Crystal record: W2PtGe5 (P4/mmm)

This crystal was built from W2PtAl5 (P4/mmm; itself made from W2CuAl5 by substitution) by replacing Al by Ge.

How was it computed?
Quantum ESPRESSO relaxed the cell in PBEsol, with GBRV 1.5 ultrasoft PBEsol pseudopotentials, cutoffs of 50 Ry for the orbitals and 400 Ry for the density, and Gaussian smearing of 0.1 eV. A copy was also relaxed with the machine-learned potential PET-OMat-S and r2SCAN (VASP).

Computing times, on virtual CPUs of a shared server
Method | k-points | One run
PBEsol (Quantum ESPRESSO) | 9×9×4 | 1.9 min on 6 CPUs
r2SCAN (VASP) | 9×9×4 | not given
PET-OMat-S | n/a | under 1 s on 1 CPU
One run is the wall time to compute the 8-atom cell from scratch, at fixed geometry with those k-points, plus any analysis of its bands, orbitals and charges, which differs between methods.

A machine-learned potential finds that this structure, once disturbed, distorts and gains at least 251 meV per atom. The density of states is a broadened average over interpolated bands, and can be 20% or more from the value at the Fermi level itself.

What does the calculation predict?
Method | Formation energy (eV/atom) | Volume per atom (Å³) | Density of states at E_F (states/eV per atom)
PBEsol | 0.392 | 15.73 | 0.77
PET-OMat-S | 0.452 | 16.38 | n/a
r2SCAN | 0.593 | 15.94 | 0.70

It has no band gap in PBEsol, and the states at the Fermi level are mainly W d.

What is known of its stability?
At 0 K, PET-OMat-S finds it unstable against strain. In PBEsol it is unstable against its elements.

Where are the atoms?
{"space_group": "P4/mmm (No. 123)", "abc_angstrom": [4.097, 4.097, 7.496], "angles": [90, 90, 90], "sites": [["Ge", "4i", 0, 0.5, 0.2666], ["Ge", "1c", 0.5, 0.5, 0], ["W", "1a", 0, 0, 0], ["W", "1d", 0.5, 0.5, 0.5], ["Pt", "1b", 0, 0, 0.5]]}